Computed properties of NaAuS (P63/mmc)

NaAuS was derived from NaAuTe (P63/mmc) by replacing Te by S.

How was it computed?
The geometry is from PBEsol (Quantum ESPRESSO, 40 Ry cutoff) under symmetry constraints. Single-point runs followed with all-electron PBEsol+SOC (FLEUR). Values from the machine-learned potential PET-MAD-S 1.6 and LDA (GPAW) follow a separate relaxation.

Computing times, on virtual CPUs of a shared Intel Xeon server
Method | k-points | One run
PBEsol (Quantum ESPRESSO) | 7×7×3 | not given
LDA (GPAW) | 7×7×3 | 37 s on 2 CPUs
PBEsol+SOC (FLEUR) | 7×7×3 | not given
r2SCAN (GPAW) | 7×7×3 | 71 s on 2 CPUs
HSE06 (VASP) | 4×4×2 | not given
PET-MAD-S 1.6 | n/a | under 1 s on 1 CPU
One run is the wall time to compute the 6-atom cell from scratch, at fixed geometry with those k-points, plus any analysis of its bands, orbitals and charges, which differs between methods.

The formation energy's elemental references include the S8 molecule.

Where are the atoms?
The crystal is hexagonal (P63/mmc). Its primitive cell in JSON:
{"lattice_angstrom": [[4.2017, 0.0, 0.0], [-2.1009, 3.6388, 0.0], [0.0, 0.0, 8.0853]], "species": ["Na", "Na", "S", "S", "Au", "Au"], "fractional": [[0.0, 0.0, 0.0], [0.0, 0.0, 0.5], [0.3333, 0.6667, 0.75], [0.6667, 0.3333, 0.25], [0.3333, 0.6667, 0.25], [0.6667, 0.3333, 0.75]]}

What does the calculation predict?
Band gap (eV): PBEsol gives 0.00, PBEsol+SOC gives 0.15, LDA gives 0.00
Formation energy (eV/atom): PBEsol gives −0.528, PET-MAD-S 1.6 gives −0.643, LDA gives −0.589
Volume per atom (Å³): PBEsol gives 20.60, PET-MAD-S 1.6 gives 20.69, LDA gives 19.64
Highest TO phonon at Γ (cm⁻¹): PBEsol gives 177, PET-MAD-S 1.6 gives 177, LDA gives 180

It has no band gap in PBEsol.

What is known of its stability?
At 0 K, PBEsol finds it unstable against strain.